Relaxed structures: Pt2Pd4GeSi2

A uniaxial stress strained Pt2Pd4GeSi2 along [001]. Positive strain is tensile. Indices refer to the conventional cell of the ordered crystal (Amm2). The atoms and the rest of the lattice relaxed, so that the only stress is the imposed one.

Pt2Pd4GeSi2 (Amm2), -1.6% uniaxial strain along [001], relaxed in PBE:
{"group": "Amm2", "cell": {"a": 3.639, "b": 11.116, "c": 6.663}, "sites": [["Ge", "2b", 0.5, 0, 0.9932], ["Pd", "4d", 0, 0.1378, 0.1312], ["Pd", "4e", 0.5, 0.2088, 0.8237], ["Pt", "2a", 0, 0, 0.7243], ["Pt", "2b", 0.5, 0, 0.3889], ["Si", "4d", 0, 0.1622, 0.4919]]}

Pt2Pd4GeSi2 (Amm2), -0.8% uniaxial strain along [001], relaxed in PBE:
{"group": "Amm2", "cell": {"a": 3.633, "b": 11.065, "c": 6.717}, "sites": [["Ge", "2b", 0.5, 0, 0.9925], ["Pd", "4d", 0, 0.1379, 0.1309], ["Pd", "4e", 0.5, 0.2098, 0.826], ["Pt", "2a", 0, 0, 0.7238], ["Pt", "2b", 0.5, 0, 0.3887], ["Si", "4d", 0, 0.1616, 0.4906]]}

Pt2Pd4GeSi2 (Amm2), +0.8% uniaxial strain along [001], relaxed in PBE:
{"group": "Amm2", "cell": {"a": 3.616, "b": 10.984, "c": 6.825}, "sites": [["Ge", "2b", 0.5, 0, 0.9912], ["Pd", "4d", 0, 0.1383, 0.1309], ["Pd", "4e", 0.5, 0.2109, 0.8293], ["Pt", "2a", 0, 0, 0.7226], ["Pt", "2b", 0.5, 0, 0.3884], ["Si", "4d", 0, 0.1608, 0.4887]]}

Pt2Pd4GeSi2 (Amm2), +1.6% uniaxial strain along [001], relaxed in PBE:
{"group": "Amm2", "cell": {"a": 3.606, "b": 10.95, "c": 6.879}, "sites": [["Ge", "2b", 0.5, 0, 0.9906], ["Pd", "4d", 0, 0.1385, 0.131], ["Pd", "4e", 0.5, 0.2112, 0.8306], ["Pt", "2a", 0, 0, 0.7219], ["Pt", "2b", 0.5, 0, 0.3883], ["Si", "4d", 0, 0.1605, 0.4879]]}

Pt2Pd4GeSi2 (Amm2), +1.6% uniaxial strain along [001], other dimensions held, relaxed in PBE:
{"group": "Amm2", "cell": {"a": 3.625, "b": 11.023, "c": 6.879}, "sites": [["Ge", "2b", 0.5, 0, 0.9901], ["Pd", "4d", 0, 0.1386, 0.1308], ["Pd", "4e", 0.5, 0.2118, 0.8319], ["Pt", "2a", 0, 0, 0.7212], ["Pt", "2b", 0.5, 0, 0.3877], ["Si", "4d", 0, 0.1604, 0.4878]]}
